Relaxed structures: HfTi3O8

In HfTi3O8, every Ti atom was replaced by V, Ge or Zr. Each began in the structure of HfTi3O8, and the atoms and the lattice relaxed within its symmetry.

HfGe3O8 (Immm), held on the lattice of HfTi3O8, relaxed in PBE:
{"group": "Immm", "cell": {"a": 6.075, "b": 6.625, "c": 6.678}, "sites": [["Ge", "2d", 0, 0.5, 0], ["Ge", "4e", 0.2445, 0, 0], ["Hf", "2c", 0, 0, 0.5], ["O", "4i", 0, 0, 0.1848], ["O", "4j", 0, 0.5, 0.3147], ["O", "8n", 0.2331, 0.3029, 0]]}
